Relaxed structures: Cu4Cd2Ge2SeSTe6

Biaxial strain was applied to Cu4Cd2Ge2SeSTe6 in the (001) plane. Positive strain is tensile. Indices refer to the conventional cell of the ordered crystal (Cm). The atoms and the rest of the lattice relaxed, so that the only stress is the imposed one.

Cu4Cd2Ge2SeSTe6 (Cm), relaxed in PBEsol (GPAW):
{"group": "Cm", "cell": {"a": 11.575, "b": 8.485, "c": 8.478, "beta": 90.74}, "sites": [["Cd", "2a", 0.2361, 0, 0.7618], ["Cd", "2a", 0.2378, 0.5, 0.2521], ["Cu", "4b", 0.0079, 0.2246, 0.0042], ["Cu", "4b", 0.4978, 0.2377, 0.5036], ["Ge", "2a", 0.2395, 0, 0.2297], ["Ge", "2a", 0.2413, 0.5, 0.7346], ["S", "2a", 0.1133, 0, 0.0132], ["Se", "2a", 0.1087, 0.5, 0.508], ["Te", "2a", 0.1013, 0.5, 0.9762], ["Te", "2a", 0.1033, 0, 0.4789], ["Te", "4b", 0.3832, 0.2391, 0.247], ["Te", "4b", 0.3832, 0.261, 0.7538]]}

Cu4Cd2Ge2SeSTe6 (Cm), relaxed in N12 (VASP):
{"group": "Cm", "cell": {"a": 11.607, "b": 8.54, "c": 8.506, "beta": 90.81}, "sites": [["Cd", "2a", 0.2622, 0, 0.7494], ["Cd", "2a", 0.2624, 0.5, 0.2411], ["Cu", "4b", 0.0021, 0.2638, 0.496], ["Cu", "4b", 0.4917, 0.2783, 0.995], ["Ge", "2a", 0.2593, 0, 0.2642], ["Ge", "2a", 0.2608, 0.5, 0.77], ["S", "2a", 0.3835, 0.5, 0.9839], ["Se", "2a", 0.3893, 0, 0.4894], ["Te", "2a", 0.3972, 0.5, 0.5244], ["Te", "2a", 0.3997, 0, 0.0263], ["Te", "4b", 0.1179, 0.2363, 0.246], ["Te", "4b", 0.1183, 0.2631, 0.7529]]}

Cu4Cd2Ge2SeSTe6 (Cm), -1.5% biaxial strain in the (001) plane, relaxed in PBEsol (GPAW):
{"group": "Cm", "cell": {"a": 11.401, "b": 8.358, "c": 8.596, "beta": 90.76}, "sites": [["Cd", "2a", 0.2642, 0, 0.7477], ["Cd", "2a", 0.266, 0.5, 0.2372], ["Cu", "4b", 0.0041, 0.262, 0.4965], ["Cu", "4b", 0.494, 0.2751, 0.996], ["Ge", "2a", 0.2593, 0, 0.2658], ["Ge", "2a", 0.261, 0.5, 0.7705], ["S", "2a", 0.3857, 0.5, 0.9864], ["Se", "2a", 0.3902, 0, 0.4918], ["Te", "2a", 0.3948, 0.5, 0.5211], ["Te", "2a", 0.3973, 0, 0.024], ["Te", "4b", 0.1149, 0.2604, 0.7529], ["Te", "4b", 0.1149, 0.2395, 0.2465]]}

Cu4Cd2Ge2SeSTe6 (Cm), -1.5% biaxial strain in the (001) plane, relaxed in N12 (VASP):
{"group": "Cm", "cell": {"a": 11.432, "b": 8.412, "c": 8.613, "beta": 90.81}, "sites": [["Cd", "2a", 0.2354, 0, 0.7596], ["Cd", "2a", 0.2358, 0.5, 0.25], ["Cu", "4b", 0.0067, 0.2219, 0.0052], ["Cu", "4b", 0.4962, 0.2364, 0.5043], ["Ge", "2a", 0.239, 0, 0.2299], ["Ge", "2a", 0.2403, 0.5, 0.7347], ["S", "2a", 0.1175, 0, 0.0167], ["Se", "2a", 0.1114, 0.5, 0.5103], ["Te", "2a", 0.101, 0.5, 0.9726], ["Te", "2a", 0.1042, 0, 0.4755], ["Te", "4b", 0.3837, 0.2376, 0.2475], ["Te", "4b", 0.3839, 0.263, 0.7542]]}

Cu4Cd2Ge2SeSTe6 (Cm), -1.5% biaxial strain in the (001) plane, relaxed in HSE06 (VASP):
{"group": "Cm", "cell": {"a": 11.532, "b": 8.454, "c": 8.627, "beta": 91.05}, "sites": [["Cd", "2a", 0.2625, 0.5, 0.2383], ["Cd", "2a", 0.2656, 0, 0.743], ["Cu", "4b", 0.0037, 0.263, 0.4993], ["Cu", "4b", 0.4936, 0.2771, 0.9976], ["Ge", "2a", 0.2599, 0, 0.2598], ["Ge", "2a", 0.26, 0.5, 0.7691], ["S", "2a", 0.3804, 0.5, 0.981], ["Se", "2a", 0.3876, 0, 0.4817], ["Te", "2a", 0.3928, 0.5, 0.5274], ["Te", "2a", 0.397, 0, 0.0249], ["Te", "4b", 0.1178, 0.2341, 0.2492], ["Te", "4b", 0.1192, 0.263, 0.7556]]}

Cu4Cd2Ge2SeSTe6 (Cm), +1.5% biaxial strain in the (001) plane, relaxed in PBEsol (GPAW):
{"group": "Cm", "cell": {"a": 11.749, "b": 8.613, "c": 8.368, "beta": 90.75}, "sites": [["Cd", "2a", 0.2382, 0, 0.7611], ["Cd", "2a", 0.2397, 0.5, 0.2525], ["Cu", "4b", 0.0094, 0.2239, 0.0038], ["Cu", "4b", 0.4997, 0.2376, 0.5033], ["Ge", "2a", 0.2399, 0, 0.2299], ["Ge", "2a", 0.2416, 0.5, 0.7358], ["S", "2a", 0.1125, 0, 0.0127], ["Se", "2a", 0.1079, 0.5, 0.5085], ["Te", "2a", 0.1, 0.5, 0.9772], ["Te", "2a", 0.1019, 0, 0.4789], ["Te", "4b", 0.3814, 0.2386, 0.2467], ["Te", "4b", 0.3815, 0.2619, 0.7537]]}

Cu4Cd2Ge2SeSTe6 (Cm), +1.5% biaxial strain in the (001) plane, relaxed in N12 (VASP):
{"group": "Cm", "cell": {"a": 11.78, "b": 8.669, "c": 8.411, "beta": 90.82}, "sites": [["Cd", "2a", 0.2392, 0, 0.7588], ["Cd", "2a", 0.2396, 0.5, 0.2509], ["Cu", "4b", 0.0095, 0.221, 0.0045], ["Cu", "4b", 0.4994, 0.2357, 0.5035], ["Ge", "2a", 0.2393, 0, 0.2306], ["Ge", "2a", 0.2411, 0.5, 0.7367], ["S", "2a", 0.1158, 0, 0.0159], ["Se", "2a", 0.1102, 0.5, 0.5108], ["Te", "2a", 0.0999, 0.5, 0.9747], ["Te", "2a", 0.1019, 0, 0.4764], ["Te", "4b", 0.38, 0.2364, 0.2466], ["Te", "4b", 0.3805, 0.2644, 0.7538]]}

Cu4Cd2Ge2SeSTe6 (Cm), +1.5% biaxial strain in the (001) plane, relaxed in HSE06 (VASP):
{"group": "Cm", "cell": {"a": 11.884, "b": 8.712, "c": 8.47, "beta": 91.19}, "sites": [["Cd", "2a", 0.2598, 0.5, 0.2385], ["Cd", "2a", 0.2605, 0, 0.7455], ["Cu", "4b", 0.0016, 0.2636, 0.4985], ["Cu", "4b", 0.4905, 0.277, 0.9973], ["Ge", "2a", 0.2594, 0, 0.2617], ["Ge", "2a", 0.2606, 0.5, 0.766], ["S", "2a", 0.3813, 0.5, 0.98], ["Se", "2a", 0.3877, 0, 0.4857], ["Te", "2a", 0.3954, 0.5, 0.5245], ["Te", "2a", 0.3972, 0, 0.0264], ["Te", "4b", 0.1216, 0.233, 0.2485], ["Te", "4b", 0.1226, 0.266, 0.7557]]}

Cu4Cd2Ge2SeSTe6 (Cm), +3% biaxial strain in the (001) plane, relaxed in PBEsol (GPAW):
{"group": "Cm", "cell": {"a": 11.922, "b": 8.74, "c": 8.266, "beta": 90.7}, "sites": [["Cd", "2a", 0.2399, 0, 0.7611], ["Cd", "2a", 0.2415, 0.5, 0.2527], ["Cu", "4b", 0.0012, 0.2628, 0.5026], ["Cu", "4b", 0.0106, 0.2233, 0.0032], ["Ge", "2a", 0.24, 0, 0.2307], ["Ge", "2a", 0.2418, 0.5, 0.7364], ["S", "2a", 0.1116, 0, 0.0125], ["Se", "2a", 0.1071, 0.5, 0.5082], ["Te", "2a", 0.0993, 0.5, 0.9786], ["Te", "2a", 0.1008, 0, 0.4804], ["Te", "4b", 0.3799, 0.2384, 0.2462], ["Te", "4b", 0.3801, 0.2622, 0.7534]]}

Cu4Cd2Ge2SeSTe6 (Cm), +3% biaxial strain in the (001) plane, relaxed in N12 (VASP):
{"group": "Cm", "cell": {"a": 11.955, "b": 8.797, "c": 8.328, "beta": 90.87}, "sites": [["Cd", "2a", 0.2582, 0.5, 0.2411], ["Cd", "2a", 0.2587, 0, 0.748], ["Cu", "4b", 0.0004, 0.263, 0.4971], ["Cu", "4b", 0.4895, 0.2798, 0.996], ["Ge", "2a", 0.2591, 0, 0.2633], ["Ge", "2a", 0.2603, 0.5, 0.7685], ["S", "2a", 0.3842, 0.5, 0.9842], ["Se", "2a", 0.3911, 0, 0.4893], ["Te", "2a", 0.3983, 0.5, 0.5223], ["Te", "2a", 0.4, 0, 0.0245], ["Te", "4b", 0.1209, 0.2343, 0.2463], ["Te", "4b", 0.1215, 0.2642, 0.7542]]}

Cu4Cd2Ge2SeSTe6 (Cm), +3% biaxial strain in the (001) plane, relaxed in r2SCAN (VASP):
{"group": "Cm", "cell": {"a": 12.025, "b": 8.826, "c": 8.362, "beta": 90.76}, "sites": [["Cd", "2a", 0.2404, 0, 0.7604], ["Cd", "2a", 0.2416, 0.5, 0.2532], ["Cu", "4b", 0.0009, 0.2628, 0.5028], ["Cu", "4b", 0.01, 0.2216, 0.0035], ["Ge", "2a", 0.2395, 0, 0.2304], ["Ge", "2a", 0.2412, 0.5, 0.7365], ["S", "2a", 0.1135, 0, 0.0152], ["Se", "2a", 0.1087, 0.5, 0.5111], ["Te", "2a", 0.1008, 0.5, 0.9765], ["Te", "2a", 0.1021, 0, 0.4777], ["Te", "4b", 0.3788, 0.2358, 0.2462], ["Te", "4b", 0.3791, 0.2652, 0.7528]]}

Cu4Cd2Ge2SeSTe6 (Cm), +3% biaxial strain in the (001) plane, relaxed in HSE06 (VASP):
{"group": "Cm", "cell": {"a": 12.059, "b": 8.841, "c": 8.389, "beta": 91.16}, "sites": [["Cd", "2a", 0.2585, 0.5, 0.2391], ["Cd", "2a", 0.2593, 0, 0.7459], ["Cu", "4b", 0.0003, 0.2635, 0.4985], ["Cu", "4b", 0.4895, 0.2775, 0.9973], ["Ge", "2a", 0.2591, 0, 0.2615], ["Ge", "2a", 0.2602, 0.5, 0.7658], ["S", "2a", 0.3813, 0.5, 0.9806], ["Se", "2a", 0.3879, 0, 0.4862], ["Te", "2a", 0.3959, 0.5, 0.524], ["Te", "2a", 0.3975, 0, 0.0257], ["Te", "4b", 0.1232, 0.232, 0.2484], ["Te", "4b", 0.1244, 0.2668, 0.7556]]}

Cu4Cd2Ge2SeSTe6 (Cm), +3% biaxial strain in the (001) plane, other dimensions held, relaxed in PBEsol (GPAW):
{"group": "Cm", "cell": {"a": 11.922, "b": 8.74, "c": 8.478, "beta": 90.76}, "sites": [["Cd", "2a", 0.2599, 0, 0.7464], ["Cd", "2a", 0.2614, 0.5, 0.2383], ["Cu", "4b", 0.0008, 0.2624, 0.4977], ["Cu", "4b", 0.4913, 0.2765, 0.9969], ["Ge", "2a", 0.2583, 0, 0.2635], ["Ge", "2a", 0.2604, 0.5, 0.7695], ["S", "2a", 0.3875, 0.5, 0.9865], ["Se", "2a", 0.3918, 0, 0.4905], ["Te", "2a", 0.3979, 0.5, 0.5205], ["Te", "2a", 0.3989, 0, 0.0221], ["Te", "4b", 0.1184, 0.2378, 0.2471], ["Te", "4b", 0.1187, 0.2616, 0.7538]]}

Cu4Cd2Ge2SeSTe6 (Cm), +3% biaxial strain in the (001) plane, other dimensions held, relaxed in N12 (VASP):
{"group": "Cm", "cell": {"a": 11.955, "b": 8.797, "c": 8.506, "beta": 90.84}, "sites": [["Cd", "2a", 0.2406, 0.5, 0.2529], ["Cd", "2a", 0.241, 0, 0.7588], ["Cu", "4b", 0.0087, 0.2204, 0.0038], ["Cu", "4b", 0.4985, 0.2374, 0.5025], ["Ge", "2a", 0.2391, 0, 0.2306], ["Ge", "2a", 0.2407, 0.5, 0.7373], ["S", "2a", 0.1162, 0, 0.0165], ["Se", "2a", 0.11, 0.5, 0.5124], ["Te", "2a", 0.1015, 0.5, 0.9757], ["Te", "2a", 0.1029, 0, 0.4767], ["Te", "4b", 0.3795, 0.2357, 0.246], ["Te", "4b", 0.3802, 0.2656, 0.7531]]}

Cu4Cd2Ge2SeSTe6 (Cm), +3% biaxial strain in the (001) plane, other dimensions held, relaxed in HSE06 (VASP):
{"group": "Cm", "cell": {"a": 12.059, "b": 8.841, "c": 8.546, "beta": 91.22}, "sites": [["Cd", "2a", 0.2401, 0.5, 0.255], ["Cd", "2a", 0.241, 0, 0.7611], ["Cu", "4b", 0.0091, 0.2229, 0.0024], ["Cu", "4b", 0.4983, 0.2368, 0.5012], ["Ge", "2a", 0.2393, 0, 0.2338], ["Ge", "2a", 0.2408, 0.5, 0.7386], ["S", "2a", 0.1193, 0, 0.0205], ["Se", "2a", 0.1131, 0.5, 0.5152], ["Te", "2a", 0.1041, 0.5, 0.9737], ["Te", "2a", 0.1052, 0, 0.475], ["Te", "4b", 0.3763, 0.2331, 0.2445], ["Te", "4b", 0.3777, 0.2679, 0.7512]]}
